Relaxed structures: Ru2Ir9Co

Biaxial strain was applied to Ru2Ir9Co in the (100) plane. Positive strain is tensile. The atoms and the rest of the lattice relaxed, so that the only stress is the imposed one.

Ru2Ir9Co (P4/mmm), -1% biaxial strain in the (100) plane, spin-polarized, relaxed in PBEsol (VASP):
{"group": "Pmmm", "cell": {"a": 3.757, "b": 3.825, "c": 11.263}, "sites": [["Co", "1a", 0, 0, 0], ["Ir", "1d", 0.5, 0, 0.5], ["Ir", "1f", 0.5, 0.5, 0], ["Ir", "1g", 0, 0.5, 0.5], ["Ir", "2r", 0, 0.5, 0.1647], ["Ir", "2s", 0.5, 0, 0.164], ["Ir", "2t", 0.5, 0.5, 0.333], ["Ru", "2q", 0, 0, 0.3287]]}

Ru2Ir9Co (P4/mmm), -0.5% biaxial strain in the (100) plane, spin-polarized, relaxed in PBEsol (VASP):
{"group": "Pmmm", "cell": {"a": 3.776, "b": 3.81, "c": 11.32}, "sites": [["Co", "1a", 0, 0, 0], ["Ir", "1d", 0.5, 0, 0.5], ["Ir", "1f", 0.5, 0.5, 0], ["Ir", "1g", 0, 0.5, 0.5], ["Ir", "2r", 0, 0.5, 0.1646], ["Ir", "2s", 0.5, 0, 0.1643], ["Ir", "2t", 0.5, 0.5, 0.3331], ["Ru", "2q", 0, 0, 0.3287]]}

Ru2Ir9Co (P4/mmm), +0.5% biaxial strain in the (100) plane, spin-polarized, relaxed in PBEsol (VASP):
{"group": "Pmmm", "cell": {"a": 3.78, "b": 3.814, "c": 11.434}, "sites": [["Co", "1a", 0, 0, 0], ["Ir", "1d", 0.5, 0, 0.5], ["Ir", "1f", 0.5, 0.5, 0], ["Ir", "1g", 0, 0.5, 0.5], ["Ir", "2r", 0, 0.5, 0.1649], ["Ir", "2s", 0.5, 0, 0.1645], ["Ir", "2t", 0.5, 0.5, 0.3333], ["Ru", "2q", 0, 0, 0.3286]]}

Ru2Ir9Co (P4/mmm), +1% biaxial strain in the (100) plane, spin-polarized, relaxed in PBEsol (VASP):
{"group": "Pmmm", "cell": {"a": 3.765, "b": 3.833, "c": 11.491}, "sites": [["Co", "1a", 0, 0, 0], ["Ir", "1d", 0.5, 0, 0.5], ["Ir", "1f", 0.5, 0.5, 0], ["Ir", "1g", 0, 0.5, 0.5], ["Ir", "2r", 0, 0.5, 0.1652], ["Ir", "2s", 0.5, 0, 0.1645], ["Ir", "2t", 0.5, 0.5, 0.3334], ["Ru", "2q", 0, 0, 0.3286]]}

Ru2Ir9Co (P4/mmm), +1% biaxial strain in the (100) plane, other dimensions held, spin-polarized, relaxed in PBEsol (VASP):
{"group": "Pmmm", "cell": {"a": 3.795, "b": 3.833, "c": 11.491}, "sites": [["Co", "1a", 0, 0, 0], ["Ir", "1d", 0.5, 0, 0.5], ["Ir", "1f", 0.5, 0.5, 0], ["Ir", "1g", 0, 0.5, 0.5], ["Ir", "2r", 0, 0.5, 0.1651], ["Ir", "2s", 0.5, 0, 0.1647], ["Ir", "2t", 0.5, 0.5, 0.3334], ["Ru", "2q", 0, 0, 0.3286]]}
